Relaxed structures from a DFT study of S on O's site in HfSiO4 (I41/amd)

They can include metastable forms and reference structures, such as a clean host or a free molecule. Learned potentials proposed many of the starting structures, and made any amorphous part.

A periodic cell (Hf16O63SSi16), relaxed in r2SCAN:
96
Lattice="6.5812 -6.5812 5.9708 6.5812 6.5812 5.9708 -6.5812 -6.5812 5.9708" pbc="T T T"
O -1.231 -1.811 2.663
O 1.23 -1.802 2.66
Si -0.001 -1.674 3.713
Hf 3.294 1.652 3.742
O 3.308 -2.859 4.139
O 3.267 -0.424 4.132
O -0.002 -0.403 4.739
O 0.001 -2.857 4.838
Hf -0.001 -4.925 5.25
Si 3.289 -1.641 5.214
O -4.508 -4.883 5.594
O 4.503 -4.875 5.59
O 4.518 1.629 5.637
O -2.08 -4.942 5.653
O 2.077 -4.942 5.654
O 2.083 1.623 5.669
O 2.073 -1.642 6.291
O 4.509 -1.626 6.292
Si -3.321 -4.933 6.709
Si 3.319 -4.933 6.708
Hf 0 -1.652 6.694
Hf 6.581 -1.611 6.688
Si 3.307 1.63 6.729
Hf 6.584 4.671 6.655
O -0.001 -6.148 7.131
O 0 -3.717 7.137
O 6.588 -3.582 7.149
O 6.581 0.385 7.144
O 6.582 2.734 7.12
S 6.552 -6.21 7.214
O -3.355 -6.152 7.792
O 3.353 -6.152 7.791
O -3.308 -3.719 7.791
O 3.307 -3.718 7.791
O 3.315 0.416 7.807
O 3.296 2.848 7.803
Hf -3.307 -8.237 8.202
Hf 3.308 -8.239 8.201
Si 0.001 -4.935 8.208
Hf 3.294 -1.649 8.207
Si 6.58 1.567 8.246
Si 6.581 -4.616 8.376
O -1.224 -8.219 8.607
O 1.224 -8.219 8.607
O -1.219 -1.67 8.595
O 1.22 -1.669 8.594
O 5.358 -1.624 8.645
O 7.805 -1.622 8.645
O -1.222 -4.954 9.278
O 1.223 -4.954 9.278
O 5.363 1.625 9.307
O 7.798 1.625 9.308
O 5.35 -4.685 9.412
O 7.815 -4.697 9.409
Si 0 -8.225 9.669
Hf 3.289 -4.929 9.71
Si 0 -1.662 9.667
Si 6.582 -1.612 9.716
Hf 3.293 1.647 9.706
Hf 9.868 1.648 9.707
O 3.269 -9.442 10.112
O 3.317 -7.006 10.102
O 3.27 -2.862 10.109
O 9.891 -2.863 10.108
O 3.265 -0.426 10.125
O 9.899 -0.426 10.126
O 0.002 -2.921 10.721
O 0.001 -0.452 10.73
O 0 -9.427 10.754
O 0 -7.01 10.751
O 6.584 -2.808 10.828
O 6.58 -0.397 10.792
Hf -0.002 -11.48 11.097
Si 3.292 -8.222 11.186
Hf -0.001 -4.988 11.168
Hf 6.582 -4.905 11.241
Si 3.285 -1.652 11.191
Si 9.879 -1.653 11.191
O 2.063 -4.953 11.607
O 4.498 -4.958 11.64
O 2.073 -8.204 12.263
O 4.508 -8.224 12.263
O 2.067 -1.724 12.263
O 11.098 -1.731 12.262
O 4.499 -1.632 12.273
O 8.665 -1.631 12.273
Si 3.274 -4.951 12.699
Hf 6.583 -1.627 12.681
O 6.581 -6.165 13.083
O 6.581 -3.715 13.102
O 3.265 -6.164 13.778
O 3.282 -3.732 13.772
Hf 3.289 -8.23 14.179
Si 6.581 -4.949 14.156
O 5.358 -4.945 15.221
O 7.803 -4.946 15.222

A periodic cell (Hf16O63SSi16, charge +2), relaxed in r2SCAN:
96
Lattice="6.5812 -6.5812 5.9708 6.5812 6.5812 5.9708 -6.5812 -6.5812 5.9708" pbc="T T T"
S 0.787 0.438 1.224
O -1.169 -1.573 2.582
O 1.242 -1.805 2.663
Si 0.015 -1.645 3.715
Hf 3.335 1.654 3.789
O 3.334 -2.89 4.147
O 3.247 -0.442 4.148
O -0.072 -2.853 4.8
O 0.055 -0.399 4.767
Hf -0.005 -4.912 5.229
Si 3.28 -1.661 5.219
O 4.476 -4.98 5.626
O -2.256 -4.935 5.559
O 2.046 -4.924 5.631
O 4.546 1.624 5.625
O 2.106 1.627 5.658
O -4.813 -5.269 6.118
O 2.067 -1.69 6.299
O 4.504 -1.633 6.289
Hf 6.561 4.715 6.631
Si 3.255 -4.944 6.713
Hf -0.007 -1.635 6.7
Hf 6.571 -1.585 6.694
Si 3.333 1.632 6.697
Si -3.236 -4.987 6.815
O -0.049 -6.127 7.104
O -0.041 -3.715 7.108
O 6.457 -3.623 7.09
O 6.615 0.411 7.119
O 6.587 2.782 7.092
O 3.292 -6.157 7.787
O -3.292 -3.73 7.796
O 3.303 -3.731 7.784
O 3.324 0.422 7.781
O 3.348 2.854 7.771
O -3.152 -6.187 7.871
Hf -3.27 -8.293 8.217
Hf 3.289 -8.213 8.192
Si -0.001 -4.922 8.196
Hf 3.28 -1.671 8.198
Si 6.612 1.601 8.204
Si 6.635 -4.554 8.37
O -1.207 -8.242 8.607
O 1.228 -8.195 8.596
O 7.784 -1.665 8.63
O -1.223 -1.626 8.593
O 1.212 -1.646 8.611
O 5.351 -1.606 8.623
O -1.196 -4.923 9.294
O 1.232 -4.946 9.254
O 5.386 -4.912 9.287
O 5.39 1.635 9.268
O 7.801 1.652 9.29
O 7.835 -4.565 9.436
Hf 3.366 1.621 9.571
Si 0.014 -8.214 9.667
Hf 3.295 -4.946 9.698
Si -0.013 -1.63 9.674
Si 6.562 -1.605 9.709
Hf 9.837 1.629 9.667
O 3.248 -9.492 10.109
O 3.307 -7.039 10.092
O 3.319 -2.868 10.084
O 9.931 -2.853 10.112
O 3.242 -0.413 10.122
O 9.859 -0.421 10.102
O 0.015 -9.435 10.741
O -0.013 -2.883 10.733
O 0.004 -7.011 10.757
O 6.51 -2.809 10.812
O -0.044 -0.423 10.768
O 6.577 -0.382 10.776
Hf -0.168 -11.445 11.069
Hf 0.035 -4.969 11.144
Si 3.285 -8.254 11.178
Si 3.296 -1.662 11.174
Si 9.873 -1.637 11.18
Hf 6.606 -4.906 11.251
O 4.529 -4.957 11.603
O 2.092 -4.948 11.579
O 2.075 -1.739 12.246
O 2.063 -8.258 12.257
O 4.5 -8.229 12.258
O 4.498 -1.633 12.271
O 8.66 -1.644 12.261
O 11.094 -1.639 12.26
Si 3.305 -4.959 12.666
Hf 6.572 -1.625 12.671
O 6.629 -6.147 13.109
O 6.637 -3.71 13.113
O 3.268 -6.168 13.751
O 3.307 -3.754 13.757
Hf 3.287 -8.223 14.171
Si 6.63 -4.931 14.179
O 5.366 -4.926 15.218
O 7.816 -4.925 15.32

A periodic cell (Hf16O63SSi16, charge +4), relaxed in r2SCAN:
96
Lattice="6.5812 -6.5812 5.9708 6.5812 6.5812 5.9708 -6.5812 -6.5812 5.9708" pbc="T T T"
S 1.199 0.194 1.438
O -1.144 -1.57 2.541
O 1.248 -1.218 2.628
Si -0.048 -1.518 3.733
Hf 3.355 1.719 3.897
O 3.269 -2.864 4.116
O 3.342 -0.416 4.096
O 0.061 -2.806 4.696
O -0.025 -0.348 4.83
Hf 0.021 -4.901 5.203
Si 3.294 -1.623 5.201
O -2.23 -4.98 5.599
O 4.487 -5.006 5.621
O 2.062 -4.926 5.621
O 2.121 1.63 5.694
O 4.562 1.667 5.658
O -4.846 -5.164 6.022
O 4.516 -1.666 6.272
O 2.078 -1.619 6.282
Hf 6.505 4.694 6.551
Si -3.356 -4.863 6.697
Si 3.266 -4.949 6.712
Hf 0.008 -1.608 6.713
Hf 6.568 -1.623 6.714
Si 3.347 1.637 6.739
O -0.034 -6.115 7.079
O 6.461 -3.81 7.072
O -0.041 -3.696 7.081
O 6.601 0.396 7.119
O 6.634 2.803 7.121
O -3.756 -6.269 7.698
O 3.29 -6.162 7.791
O 3.297 -3.736 7.782
O 3.357 0.414 7.801
O 3.35 2.86 7.8
O -3.257 -3.797 7.855
Hf -3.156 -8.419 8.216
Hf 3.275 -8.221 8.204
Si -0.016 -4.91 8.172
Hf 3.285 -1.682 8.193
Si 6.606 1.589 8.207
Si 6.679 -4.63 8.413
O -1.19 -8.203 8.605
O 1.234 -8.191 8.6
O 7.78 -1.72 8.617
O -1.225 -1.581 8.602
O 1.215 -1.624 8.617
O 5.362 -1.641 8.603
O -1.247 -4.998 9.239
O 5.411 -4.982 9.287
O 1.203 -4.928 9.254
O 5.39 1.641 9.282
O 7.809 1.634 9.282
O 7.87 -4.609 9.467
Hf 3.359 1.596 9.581
Si 0.034 -8.191 9.677
Hf 3.287 -4.959 9.685
Si -0.013 -1.601 9.675
Si 6.563 -1.616 9.702
Hf 9.827 1.597 9.68
O 3.258 -9.522 10.135
O 3.32 -7.061 10.099
O 3.342 -2.887 10.082
O 9.93 -2.835 10.123
O 3.225 -0.434 10.149
O 9.838 -0.426 10.093
O 0.002 -9.42 10.744
O -0.055 -2.887 10.702
O 0.019 -7.011 10.778
O 6.505 -2.812 10.811
O -0.034 -0.422 10.834
O 6.586 -0.384 10.76
Hf -0.163 -11.405 11.021
Hf 0.05 -4.992 11.142
Si 3.291 -8.275 11.189
Si 3.293 -1.696 11.182
Si 9.854 -1.619 11.186
Hf 6.588 -4.876 11.299
O 2.085 -4.971 11.571
O 4.52 -4.943 11.605
O 2.07 -8.312 12.273
O 4.512 -8.274 12.264
O 2.081 -1.868 12.271
O 4.488 -1.608 12.301
O 8.654 -1.641 12.268
O 11.077 -1.629 12.256
Si 3.294 -4.994 12.657
Hf 6.599 -1.601 12.656
O 6.622 -6.124 13.117
O 6.622 -3.68 13.121
O 3.266 -6.193 13.746
O 3.284 -3.791 13.768
Hf 3.293 -8.222 14.167
Si 6.624 -4.908 14.175
O 5.354 -4.895 15.208
O 7.807 -4.922 15.309

A periodic cell (Hf16O63SSi16, charge -2), relaxed in r2SCAN:
96
Lattice="6.5812 -6.5812 5.9708 6.5812 6.5812 5.9708 -6.5812 -6.5812 5.9708" pbc="T T T"
O -1.236 -1.803 2.683
O 1.236 -1.801 2.683
Si 0 -1.722 3.731
Hf 3.25 1.654 3.749
O 3.301 -2.862 4.139
O 3.254 -0.425 4.13
O 0 -2.928 4.831
O 0 -0.482 4.794
Hf 0 -5.077 5.195
Si 3.278 -1.641 5.204
O -4.475 -4.883 5.59
O 4.476 -4.88 5.591
O 4.508 1.656 5.636
O -2.065 -4.958 5.652
O 2.065 -4.958 5.652
O 2.08 1.611 5.703
O 2.074 -1.657 6.291
O 4.505 -1.601 6.254
Si -3.307 -4.93 6.713
Si 3.307 -4.93 6.713
Hf 0 -1.698 6.699
Hf 6.581 -1.558 6.651
Si 3.309 1.645 6.738
Hf 6.582 4.823 6.672
O 6.585 -3.575 6.965
O 0.001 -6.159 7.107
O 0.001 -3.735 7.133
O 6.582 0.465 7.072
O 6.581 2.818 7.128
S 6.579 -6.08 7.368
O -3.321 -6.145 7.793
O 3.321 -6.144 7.793
O -3.331 -3.71 7.786
O 3.33 -3.71 7.787
O 3.299 0.435 7.809
O 3.3 2.86 7.81
Hf -3.312 -8.225 8.2
Hf 3.312 -8.225 8.199
Si 0 -4.947 8.199
Hf 3.321 -1.624 8.198
Si 6.581 1.612 8.213
O -1.234 -8.19 8.605
O 1.234 -8.19 8.605
Si 6.581 -4.067 8.565
O -1.222 -1.667 8.606
O 1.221 -1.667 8.606
O 5.314 -1.44 8.576
O 7.848 -1.438 8.576
O -1.224 -4.949 9.267
O 1.224 -4.949 9.268
O 5.365 1.608 9.285
O 7.797 1.608 9.285
O 5.335 -4.784 9.463
O 7.826 -4.784 9.462
Si 6.581 -1.961 9.575
Si 0 -8.205 9.651
Hf 3.33 -4.927 9.72
Si 0 -1.65 9.674
Hf 3.286 1.644 9.712
Hf 9.876 1.645 9.712
O 3.28 -9.443 10.11
O 3.328 -7.006 10.1
O 3.313 -2.849 10.11
O 9.849 -2.849 10.109
O 3.248 -0.417 10.135
O 9.916 -0.416 10.136
O -0.001 -9.417 10.699
O -0.001 -6.985 10.734
O 0 -2.894 10.731
O 6.581 -0.56 10.73
O 0 -0.45 10.754
O 6.58 -2.876 11.013
Hf 0.001 -11.479 11.181
Si 3.303 -8.222 11.175
Hf 0 -4.934 11.165
Si 3.289 -1.642 11.193
Si 9.874 -1.642 11.193
Hf 6.581 -4.967 11.274
O 2.073 -4.926 11.606
O 4.5 -4.97 11.674
O 2.076 -8.18 12.224
O 4.507 -8.238 12.262
O 2.072 -1.711 12.264
O 11.09 -1.712 12.264
O 4.481 -1.625 12.29
O 8.681 -1.625 12.29
Si 3.271 -4.936 12.708
Hf 6.581 -1.654 12.657
O 6.581 -6.196 13.117
O 6.581 -3.743 13.183
O 3.282 -6.146 13.78
O 3.281 -3.721 13.78
Hf 3.26 -8.205 14.169
Si 6.581 -4.983 14.204
O 5.35 -4.983 15.253
O 7.812 -4.983 15.253

A periodic cell (Hf16O63SSi16, charge -1, atomic moments summing to 0.5 μB), relaxed in r2SCAN:
96
Lattice="6.5812 -6.5812 5.9708 6.5812 6.5812 5.9708 -6.5812 -6.5812 5.9708" pbc="T T T"
O -1.232 -1.797 2.677
O 1.232 -1.797 2.677
Si 0 -1.699 3.728
Hf 3.271 1.652 3.748
O 3.305 -2.859 4.141
O 3.262 -0.425 4.133
O 0 -2.897 4.837
O 0 -0.451 4.78
Hf -0.001 -4.997 5.217
Si 3.283 -1.64 5.211
O -4.484 -4.884 5.591
O 4.483 -4.883 5.59
O 4.514 1.646 5.638
O -2.069 -4.95 5.654
O 2.069 -4.95 5.652
O 2.083 1.612 5.697
O 2.075 -1.651 6.296
O 4.505 -1.605 6.273
Si -3.31 -4.932 6.713
Si 3.309 -4.932 6.712
Hf 0 -1.676 6.699
Hf 6.582 -1.569 6.654
Si 3.311 1.638 6.738
Hf 6.583 4.787 6.678
O 6.583 -3.564 6.994
O 0 -6.154 7.112
O 0 -3.729 7.132
O 6.581 0.437 7.11
O 6.581 2.802 7.123
S 6.58 -6.102 7.317
O -3.326 -6.148 7.793
O 3.325 -6.148 7.793
O -3.321 -3.713 7.789
O 3.32 -3.714 7.79
O 3.316 0.425 7.812
O 3.301 2.855 7.809
Hf -3.311 -8.228 8.201
Hf 3.311 -8.228 8.204
Si 0 -4.943 8.201
Hf 3.3 -1.639 8.206
Si 6.582 1.609 8.224
Si 6.581 -4.294 8.473
O -1.228 -8.193 8.599
O 1.227 -8.193 8.599
O -1.219 -1.662 8.605
O 1.219 -1.662 8.605
O 5.334 -1.556 8.606
O 7.828 -1.556 8.607
O -1.22 -4.947 9.274
O 1.22 -4.947 9.273
O 5.365 1.623 9.294
O 7.797 1.623 9.295
O 5.328 -4.758 9.453
O 7.834 -4.758 9.454
Si 0 -8.201 9.653
Hf 3.309 -4.928 9.723
Si 6.581 -1.783 9.657
Si 0 -1.648 9.678
Hf 3.29 1.647 9.714
Hf 9.871 1.647 9.71
O 3.276 -9.441 10.112
O 3.32 -7.006 10.103
O 3.286 -2.854 10.112
O 9.877 -2.854 10.111
O 3.26 -0.422 10.13
O 9.903 -0.423 10.13
O -0.001 -9.411 10.709
O -0.001 -6.986 10.74
O -0.001 -2.893 10.738
O 6.581 -0.49 10.746
O -0.001 -0.448 10.755
O 6.581 -2.851 10.919
Hf 0.001 -11.473 11.158
Si 3.298 -8.221 11.181
Hf 0.002 -4.944 11.172
Si 3.284 -1.646 11.193
Si 9.878 -1.646 11.194
Hf 6.58 -4.95 11.257
O 2.067 -4.935 11.61
O 4.498 -4.969 11.669
O 2.075 -8.186 12.242
O 4.507 -8.233 12.266
O 2.07 -1.706 12.268
O 11.092 -1.707 12.269
O 4.49 -1.633 12.278
O 8.672 -1.633 12.279
Si 3.27 -4.943 12.709
Hf 6.58 -1.644 12.663
O 6.582 -6.179 13.107
O 6.582 -3.732 13.141
O 3.265 -6.156 13.783
O 3.28 -3.725 13.78
Hf 3.28 -8.22 14.174
Si 6.581 -4.964 14.186
O 5.355 -4.963 15.243
O 7.807 -4.963 15.242

A periodic cell (Hf16O63SSi16, charge +1, atomic moments summing to 0.7 μB), relaxed in r2SCAN:
96
Lattice="6.5812 -6.5812 5.9708 6.5812 6.5812 5.9708 -6.5812 -6.5812 5.9708" pbc="T T T"
O -1.222 -1.777 2.645
O 1.219 -1.761 2.64
Si -0.001 -1.67 3.715
Hf 3.311 1.655 3.745
O 3.313 -2.866 4.144
O 3.273 -0.428 4.129
O -0.003 -0.395 4.73
O 0.004 -2.853 4.832
Hf -0.001 -4.921 5.247
Si 3.29 -1.642 5.215
O -4.543 -4.927 5.639
O -2.093 -4.938 5.643
O 2.092 -4.94 5.643
O 4.539 -4.917 5.635
O 4.52 1.629 5.634
O 2.085 1.628 5.66
O 2.073 -1.638 6.29
O 4.51 -1.629 6.292
Hf 6.587 4.608 6.637
Si -3.314 -4.93 6.715
Si 3.313 -4.928 6.715
Hf 0.001 -1.651 6.699
Hf 6.583 -1.599 6.683
Si 3.307 1.633 6.723
O 0 -6.146 7.118
O 0.001 -3.718 7.132
O 6.588 -3.589 7.123
O 6.581 0.378 7.145
O 6.583 2.717 7.113
S 6.548 -6.213 7.245
O -3.369 -6.149 7.795
O 3.378 -6.147 7.794
O -3.297 -3.716 7.794
O 3.295 -3.716 7.795
O 3.316 0.424 7.806
O 3.309 2.853 7.796
Hf -3.293 -8.239 8.207
Hf 3.295 -8.241 8.209
Si 0.001 -4.937 8.199
Hf 3.29 -1.644 8.205
Si 6.582 1.556 8.247
Si 6.58 -4.517 8.411
O -1.22 -8.212 8.601
O 1.221 -8.211 8.6
O -1.217 -1.661 8.597
O 1.218 -1.66 8.595
O 5.362 -1.638 8.643
O 7.803 -1.635 8.644
O -1.217 -4.961 9.273
O 1.22 -4.963 9.272
O 5.365 1.624 9.305
O 7.798 1.624 9.306
O 5.339 -4.683 9.393
O 7.823 -4.703 9.386
Si 0 -8.22 9.663
Hf 3.27 -4.925 9.721
Si 0.001 -1.657 9.667
Si 6.583 -1.607 9.717
Hf 3.299 1.643 9.701
Hf 9.863 1.644 9.697
O 3.264 -9.449 10.117
O 3.313 -7.01 10.099
O 3.258 -2.859 10.116
O 9.903 -2.86 10.115
O 3.269 -0.423 10.12
O 9.899 -0.423 10.122
O 0 -9.427 10.741
O 0.002 -2.925 10.717
O 0.002 -0.454 10.741
O 0 -7.015 10.754
O 6.587 -2.812 10.819
O 6.581 -0.395 10.792
Hf 0.002 -11.461 11.06
Si 3.292 -8.223 11.186
Hf 0.002 -5.004 11.157
Si 3.279 -1.644 11.19
Si 9.887 -1.645 11.19
Hf 6.581 -4.912 11.255
O 2.061 -4.953 11.605
O 4.498 -4.953 11.634
O 2.072 -8.207 12.262
O 4.511 -8.222 12.26
O 2.05 -1.68 12.261
O 11.116 -1.687 12.261
O 4.489 -1.633 12.274
O 8.678 -1.63 12.275
Si 3.274 -4.948 12.695
Hf 6.582 -1.627 12.673
O 6.582 -6.158 13.08
O 6.583 -3.713 13.096
O 3.267 -6.157 13.778
O 3.27 -3.726 13.766
Hf 3.291 -8.226 14.173
Si 6.582 -4.943 14.151
O 5.363 -4.937 15.223
O 7.801 -4.938 15.223

A periodic cell (Hf16O63SSi16, charge +3, atomic moments summing to 0.8 μB), relaxed in r2SCAN:
96
Lattice="6.5812 -6.5812 5.9708 6.5812 6.5812 5.9708 -6.5812 -6.5812 5.9708" pbc="T T T"
S 0.981 0.318 1.305
O -1.184 -1.588 2.577
O 1.218 -1.562 2.641
Si -0.03 -1.594 3.73
Hf 3.356 1.667 3.817
O 3.295 -2.877 4.129
O 3.284 -0.435 4.147
O -0.022 -2.841 4.762
O 0.011 -0.378 4.798
Hf 0.01 -4.911 5.215
Si 3.282 -1.654 5.22
O 4.489 -4.991 5.625
O -2.241 -4.934 5.557
O 2.058 -4.923 5.627
O 4.561 1.644 5.632
O 2.116 1.625 5.666
O -4.809 -5.313 6.119
O 2.069 -1.669 6.301
O 4.511 -1.669 6.285
Hf 6.509 4.694 6.603
Si 3.264 -4.945 6.714
Hf -0.002 -1.622 6.71
Hf 6.57 -1.611 6.705
Si 3.344 1.632 6.703
Si -3.225 -4.958 6.801
O -0.047 -6.12 7.091
O 6.486 -3.751 7.062
O -0.035 -3.705 7.097
O 6.611 0.396 7.117
O 6.624 2.788 7.107
O 3.296 -6.161 7.785
O -3.285 -3.725 7.8
O 3.304 -3.734 7.787
O 3.345 0.418 7.781
O 3.351 2.855 7.775
O -3.221 -6.185 7.859
Hf -3.213 -8.315 8.225
Hf 3.272 -8.217 8.194
Si 0.004 -4.915 8.184
Hf 3.281 -1.674 8.197
Si 6.618 1.588 8.201
Si 6.664 -4.607 8.394
O -1.198 -8.227 8.609
O 1.226 -8.189 8.597
O 7.78 -1.694 8.619
O -1.222 -1.601 8.6
O 1.213 -1.626 8.625
O 5.361 -1.646 8.61
O -1.198 -4.935 9.277
O 1.229 -4.942 9.252
O 5.399 -4.946 9.282
O 5.399 1.636 9.267
O 7.808 1.642 9.288
O 7.858 -4.592 9.449
Hf 3.381 1.62 9.561
Si 0.023 -8.201 9.673
Hf 3.295 -4.951 9.692
Si -0.014 -1.61 9.682
Si 6.564 -1.618 9.706
Hf 9.831 1.621 9.667
O 3.244 -9.498 10.116
O 3.308 -7.043 10.095
O 3.315 -2.87 10.091
O 9.928 -2.848 10.109
O 3.256 -0.415 10.124
O 9.847 -0.42 10.097
O 0.016 -9.43 10.741
O -0.025 -2.877 10.725
O 0.007 -7.013 10.77
O 6.513 -2.816 10.813
O -0.056 -0.407 10.804
O 6.576 -0.387 10.763
Hf -0.173 -11.42 11.023
Hf 0.045 -4.979 11.142
Si 3.284 -8.258 11.182
Si 3.3 -1.661 11.175
Si 9.858 -1.633 11.175
Hf 6.608 -4.894 11.274
O 2.093 -4.955 11.572
O 4.53 -4.941 11.606
O 2.062 -8.269 12.262
O 4.505 -8.238 12.258
O 2.07 -1.73 12.253
O 4.497 -1.634 12.281
O 8.651 -1.642 12.259
O 11.079 -1.635 12.254
Si 3.302 -4.957 12.662
Hf 6.583 -1.616 12.662
O 6.633 -6.135 13.115
O 6.644 -3.697 13.117
O 3.275 -6.162 13.751
O 3.277 -3.745 13.753
Hf 3.289 -8.215 14.167
Si 6.639 -4.919 14.178
O 5.363 -4.897 15.205
O 7.819 -4.927 15.326

A periodic cell (Hf16O63SSi16, charge +4), relaxed in r2SCAN:
96
Lattice="6.5812 -6.5812 5.9708 6.5812 6.5812 5.9708 -6.5812 -6.5812 5.9708" pbc="T T T"
S 1.114 0.041 1.685
O -1.135 -1.553 2.547
O 1.25 -1.208 2.731
Si -0.126 -1.545 3.799
Hf 3.352 1.728 3.923
O 3.271 -2.854 4.129
O 3.344 -0.413 4.09
O 0.034 -2.826 4.731
O -0.071 -0.349 4.854
Hf 0.012 -4.925 5.239
Si 3.292 -1.612 5.213
O 2.083 -4.926 5.64
O -2.144 -5 5.679
O 4.53 -5.009 5.656
O -4.654 -4.922 5.676
O 2.111 1.627 5.733
O 4.545 1.658 5.69
O 4.512 -1.654 6.29
O 2.07 -1.606 6.286
Hf 6.478 4.661 6.522
Si 3.296 -4.949 6.729
Si -3.387 -4.821 6.651
Hf 0.003 -1.623 6.742
Hf 6.566 -1.644 6.735
Si 3.332 1.632 6.79
O -0.002 -6.133 7.114
O 6.564 -3.863 7.089
O -0.027 -3.703 7.118
O 6.587 0.379 7.147
O 6.604 2.789 7.149
O -3.885 -6.244 7.648
O 3.291 -6.164 7.809
O 3.301 -3.732 7.801
O 3.342 2.861 7.839
O -3.286 -3.811 7.87
O 3.34 0.415 7.856
Hf -3.125 -8.422 8.23
Hf 3.269 -8.227 8.232
Si -0.017 -4.923 8.198
Hf 3.284 -1.674 8.216
Si 6.576 1.573 8.242
Si 6.678 -4.624 8.466
O -1.178 -8.206 8.62
O 1.235 -8.217 8.627
O 5.362 -1.673 8.619
O 7.777 -1.726 8.637
O -1.231 -1.591 8.621
O 1.208 -1.634 8.623
O -1.253 -5.012 9.262
O 5.396 -4.956 9.315
O 1.194 -4.939 9.29
O 5.368 1.621 9.324
O 7.796 1.632 9.302
O 7.869 -4.603 9.513
Si 0.038 -8.21 9.703
Hf 3.272 -4.954 9.697
Si -0.014 -1.614 9.68
Si 6.56 -1.626 9.721
Hf 3.302 1.602 9.687
Hf 9.83 1.594 9.726
O 3.311 -9.481 10.136
O 3.312 -7.041 10.124
O 3.315 -2.891 10.115
O 9.927 -2.834 10.144
O 9.828 -0.428 10.113
O 3.218 -0.454 10.178
O -0.067 -2.91 10.701
O -0.022 -9.428 10.769
O 0.023 -7.026 10.8
O 6.497 -2.814 10.835
O -0.007 -0.45 10.844
O 6.588 -0.398 10.779
Hf -0.076 -11.432 11.036
Si 3.29 -8.257 11.209
Hf 0.033 -5.022 11.168
Si 3.268 -1.702 11.217
Si 9.841 -1.618 11.204
Hf 6.573 -4.875 11.318
O 2.064 -4.967 11.604
O 4.498 -4.944 11.623
O 2.067 -8.295 12.288
O 4.505 -8.267 12.291
O 2.063 -1.889 12.318
O 8.647 -1.652 12.29
O 4.476 -1.611 12.326
O 11.066 -1.635 12.267
Si 3.279 -4.998 12.682
Hf 6.602 -1.6 12.668
O 6.577 -6.13 13.119
O 6.564 -3.684 13.124
O 3.255 -6.195 13.772
O 3.294 -3.796 13.798
Hf 3.284 -8.234 14.183
Si 6.575 -4.915 14.174
O 5.343 -4.915 15.243
O 7.783 -4.92 15.253

A periodic cell (Hf16O63SSi16, charge +3, atomic moments summing to 0.8 μB), relaxed in r2SCAN:
96
Lattice="6.5812 -6.5812 5.9708 6.5812 6.5812 5.9708 -6.5812 -6.5812 5.9708" pbc="T T T"
S 0.708 0.551 1.364
O -1.172 -1.62 2.622
O 1.246 -1.803 2.699
Si 0.013 -1.698 3.745
Hf 3.393 1.637 3.694
O 3.24 -0.423 4.109
O 3.332 -2.865 4.164
O -0.041 -2.892 4.832
O 0.025 -0.457 4.813
Hf 0.013 -4.924 5.226
Si 3.275 -1.628 5.22
O 2.008 1.637 5.505
O -2.047 -4.92 5.61
O 2.086 -4.92 5.64
O 4.462 1.656 5.604
O 4.545 -4.963 5.673
O -4.502 -4.845 5.655
O 2.053 -1.653 6.304
O 4.493 -1.562 6.29
Hf 6.586 -1.503 6.639
Si -3.229 -4.903 6.699
Si 3.299 -4.935 6.729
Si 3.211 1.653 6.653
Hf 6.584 4.732 6.733
Hf 0.003 -1.666 6.768
O 0.001 -6.106 7.141
O -0.002 -3.692 7.144
O 6.546 0.467 7.092
O 6.567 2.811 7.14
O 6.401 -3.509 7.173
O 3.245 2.862 7.749
O -3.221 -6.157 7.754
O 3.241 -6.159 7.795
O -3.278 -3.721 7.815
O 3.321 -3.711 7.801
O 3.203 0.452 7.761
Hf -3.277 -8.276 8.215
Hf 3.306 -8.224 8.207
Si 0.008 -4.891 8.217
Hf 3.267 -1.623 8.198
Si 6.572 1.608 8.231
O 7.825 -1.448 8.532
O -1.206 -8.186 8.629
O 1.225 -8.184 8.631
O 5.355 -1.55 8.61
O 7.67 -5.181 8.692
Si 6.348 -4.057 8.659
O -1.203 -1.574 8.678
O 1.213 -1.587 8.666
O 5.285 -5.033 9.315
O -1.208 -4.909 9.295
O 1.198 -4.894 9.304
O 5.359 1.591 9.291
O 7.779 1.594 9.31
Si 6.63 -1.544 9.597
Si 0.01 -8.158 9.699
Hf 3.216 -4.947 9.718
Hf 3.291 1.648 9.656
Hf 9.86 1.64 9.718
Si 0.011 -1.556 9.767
O 3.337 -9.445 10.086
O 3.316 -7.01 10.116
O 6.73 -3.185 10.055
O 3.329 -2.863 10.097
O 9.829 -2.867 10.09
O 3.282 -0.414 10.135
O 9.88 -0.428 10.136
O 0.001 -9.358 10.78
O 0.002 -6.937 10.752
O -0.009 -2.831 10.793
O 6.606 -0.584 10.865
O 0.03 -0.369 10.921
Hf -0.041 -11.362 11.123
Si 3.317 -8.236 11.185
Hf -0.017 -4.906 11.191
Si 3.325 -1.661 11.191
Si 9.86 -1.661 11.195
Hf 6.464 -5.102 11.333
O 2.043 -4.929 11.623
O 4.471 -4.929 11.644
O 2.083 -8.239 12.237
O 4.57 -1.707 12.249
O 4.525 -8.223 12.288
O 2.112 -1.721 12.287
O 8.622 -1.696 12.256
O 11.085 -1.665 12.281
Si 3.245 -4.935 12.714
Hf 6.594 -1.549 12.806
O 6.576 -3.691 13.01
O 6.557 -6.128 13.138
O 3.29 -6.146 13.785
O 3.27 -3.732 13.798
Hf 3.324 -8.192 14.171
Si 6.57 -4.86 14.172
O 5.36 -4.856 15.255
O 7.776 -4.853 15.256
